Orthorhombic Zn2NBr from first principles

The starting structure is Materials Project mp-1105648.

The geometry is from PBE (VASP, 520 eV cutoff) under symmetry constraints. Single-point runs followed with the hybrid HSE06@PBE (GPAW). Values from the machine-learned potential MACE-MPA-0+D3(BJ) follow a separate relaxation.

Computing times, on virtual CPUs of a shared server
Method | k-points | One run
PBE (VASP) | 4×4×5 | not given
HSE06@PBE (GPAW) | 3×2×3 | 6.2 min on 8 CPUs
MACE-MPA-0+D3(BJ) | n/a | under 1 s on 1 CPU
One run is the wall time to compute the 16-atom cell from scratch, at fixed geometry with those k-points, plus any analysis of its bands, orbitals and charges, which differs between methods.

The formation energy's elemental references include the Br2 molecule.

The crystal is orthorhombic (Pnma). Its primitive cell in extended XYZ format, in Å:
16
Lattice="0 0 6.2764 -7.7749 0 0 0 -6.1707 0" pbc="T T T"
N -4.878 -0.768 3.595
N -2.897 -3.854 2.682
N -0.991 -3.854 5.82
N -6.784 -0.768 0.457
Zn -5.271 -0.768 5.501
Zn -2.503 -3.854 0.775
Zn -1.384 -3.854 3.914
Zn -6.391 -0.768 2.363
Zn 0 -2.311 0
Zn 0 -5.396 0
Zn -3.887 -5.396 3.138
Zn -3.887 -2.311 3.138
Br -3.014 -0.768 0.537
Br -4.76 -3.854 5.74
Br -6.902 -3.854 2.602
Br -0.873 -0.768 3.675

At 0 K, MACE-MPA-0+D3(BJ) finds it unstable, with imaginary vibration at the zone centre (down to 42i cm⁻¹).

Property | Method and value
Band gap (eV) | PBE gives 1.96, HSE06@PBE gives 3.07
Formation energy (eV/atom) | PBE gives −0.407, MACE-MPA-0+D3(BJ) gives −0.492
Volume per atom (Å³) | PBE gives 18.82, MACE-MPA-0+D3(BJ) gives 18.07
Bulk modulus (GPa) | MACE-MPA-0+D3(BJ) gives 56

In PBE the gap is direct; the valence edge is mainly N p and Br p; the conduction edge is mainly Zn s and N s.

A sample of this composition has been made, with a cell that fits Pna21 (quoted by Li et al., 2016).